Relaxed structures: ZrIrIn5

In ZrIrIn5, one Zr atom in 4 was replaced by Y or Hf. All runs used one cell of 28 atoms, in which the atoms and the lattice relaxed.

ZrIrIn5 (P4/mmm), relaxed in HSE06:
{"group": "P4/mmm", "cell": {"a": 4.564, "c": 7.303}, "sites": [["In", "1c", 0.5, 0.5, 0], ["In", "4i", 0, 0.5, 0.2954], ["Ir", "1b", 0, 0, 0.5], ["Zr", "1a", 0, 0, 0]]}

ZrIrIn5 (P4/mmm), relaxed in HSE12s:
{"group": "P4/mmm", "cell": {"a": 4.561, "c": 7.298}, "sites": [["In", "1c", 0.5, 0.5, 0], ["In", "4i", 0, 0.5, 0.2957], ["Ir", "1b", 0, 0, 0.5], ["Zr", "1a", 0, 0, 0]]}

Y substituting for Zr in ZrIrIn5 (P4/mmm), 1 in 4, relaxed in r2SCAN:
{"group": "I4/mmm", "cell": {"a": 9.178, "c": 14.683}, "sites": [["In", "8h", 0.2483, 0.2483, 0.5], ["In", "16n", 0, 0.249, 0.3523], ["In", "16n", 0, 0.2528, 0.1484], ["Ir", "4d", 0, 0.5, 0.25], ["Ir", "4e", 0, 0, 0.2482], ["Y", "2a", 0, 0, 0], ["Zr", "2b", 0, 0, 0.5], ["Zr", "4c", 0, 0.5, 0]]}

Y substituting for Zr in ZrIrIn5 (P4/mmm), 1 in 4, relaxed in PBEsol:
{"group": "I4/mmm", "cell": {"a": 9.137, "c": 14.51}, "sites": [["In", "8h", 0.2485, 0.2485, 0.5], ["In", "16n", 0, 0.2492, 0.3532], ["In", "16n", 0, 0.2525, 0.1478], ["Ir", "4d", 0, 0.5, 0.25], ["Ir", "4e", 0, 0, 0.2488], ["Y", "2a", 0, 0, 0], ["Zr", "2b", 0, 0, 0.5], ["Zr", "4c", 0, 0.5, 0]]}

Y substituting for Zr in ZrIrIn5 (P4/mmm), 1 in 4, relaxed in r2SCAN+SOC:
{"group": "I4/mmm", "cell": {"a": 9.177, "c": 14.676}, "sites": [["In", "8h", 0.2483, 0.2483, 0.5], ["In", "16n", 0, 0.2489, 0.3522], ["In", "16n", 0, 0.253, 0.1484], ["Ir", "4d", 0, 0.5, 0.25], ["Ir", "4e", 0, 0, 0.2479], ["Y", "2a", 0, 0, 0], ["Zr", "2b", 0, 0, 0.5], ["Zr", "4c", 0, 0.5, 0]]}

Y substituting for Zr in ZrIrIn5 (P4/mmm), 1 in 4, relaxed in HSE06:
{"group": "I4/mmm", "cell": {"a": 9.162, "c": 14.667}, "sites": [["In", "8h", 0.2485, 0.2485, 0.5], ["In", "16n", 0, 0.2491, 0.3519], ["In", "16n", 0, 0.2528, 0.1487], ["Ir", "4d", 0, 0.5, 0.25], ["Ir", "4e", 0, 0, 0.2482], ["Y", "2a", 0, 0, 0], ["Zr", "2b", 0, 0, 0.5], ["Zr", "4c", 0, 0.5, 0]]}

Y substituting for Zr in ZrIrIn5 (P4/mmm), 1 in 4, relaxed in HSE12s:
{"group": "I4/mmm", "cell": {"a": 9.154, "c": 14.663}, "sites": [["In", "8h", 0.2484, 0.2484, 0.5], ["In", "16n", 0, 0.2491, 0.3517], ["In", "16n", 0, 0.2529, 0.1488], ["Ir", "4d", 0, 0.5, 0.25], ["Ir", "4e", 0, 0, 0.2481], ["Y", "2a", 0, 0, 0], ["Zr", "2b", 0, 0, 0.5], ["Zr", "4c", 0, 0.5, 0]]}

Hf substituting for Zr in ZrIrIn5 (P4/mmm), 1 in 4, relaxed in r2SCAN:
{"group": "I4/mmm", "cell": {"a": 9.15, "c": 14.578}, "sites": [["Hf", "2a", 0, 0, 0], ["In", "8h", 0.2489, 0.2489, 0], ["In", "16n", 0, 0.2494, 0.1472], ["In", "16n", 0, 0.2503, 0.353], ["Ir", "4d", 0, 0.5, 0.25], ["Ir", "4e", 0, 0, 0.2509], ["Zr", "2b", 0, 0, 0.5], ["Zr", "4c", 0, 0.5, 0]]}

Hf substituting for Zr in ZrIrIn5 (P4/mmm), 1 in 4, relaxed in PBEsol:
{"group": "I4/mmm", "cell": {"a": 9.108, "c": 14.428}, "sites": [["Hf", "2a", 0, 0, 0], ["In", "8h", 0.2491, 0.2491, 0], ["In", "16n", 0, 0.2495, 0.1466], ["In", "16n", 0, 0.2502, 0.3536], ["Ir", "4d", 0, 0.5, 0.25], ["Ir", "4e", 0, 0, 0.2508], ["Zr", "2b", 0, 0, 0.5], ["Zr", "4c", 0, 0.5, 0]]}

Hf substituting for Zr in ZrIrIn5 (P4/mmm), 1 in 4, relaxed in r2SCAN+SOC:
{"group": "I4/mmm", "cell": {"a": 9.149, "c": 14.569}, "sites": [["Hf", "2a", 0, 0, 0], ["In", "8h", 0.2489, 0.2489, 0], ["In", "16n", 0, 0.2495, 0.1472], ["In", "16n", 0, 0.2502, 0.3529], ["Ir", "4d", 0, 0.5, 0.25], ["Ir", "4e", 0, 0, 0.2508], ["Zr", "2b", 0, 0, 0.5], ["Zr", "4c", 0, 0.5, 0]]}

Hf substituting for Zr in ZrIrIn5 (P4/mmm), 1 in 4, relaxed in HSE06:
{"group": "I4/mmm", "cell": {"a": 9.137, "c": 14.573}, "sites": [["Hf", "2a", 0, 0, 0], ["In", "8h", 0.2492, 0.2492, 0], ["In", "16n", 0, 0.2497, 0.1476], ["In", "16n", 0, 0.2502, 0.3526], ["Ir", "4d", 0, 0.5, 0.25], ["Ir", "4e", 0, 0, 0.2507], ["Zr", "2b", 0, 0, 0.5], ["Zr", "4c", 0, 0.5, 0]]}

Hf substituting for Zr in ZrIrIn5 (P4/mmm), 1 in 4, relaxed in HSE12s:
{"group": "I4/mmm", "cell": {"a": 9.129, "c": 14.566}, "sites": [["Hf", "2a", 0, 0, 0], ["In", "8h", 0.2492, 0.2492, 0], ["In", "16n", 0, 0.2497, 0.1478], ["In", "16n", 0, 0.2502, 0.3525], ["Ir", "4d", 0, 0.5, 0.25], ["Ir", "4e", 0, 0, 0.2507], ["Zr", "2b", 0, 0, 0.5], ["Zr", "4c", 0, 0.5, 0]]}
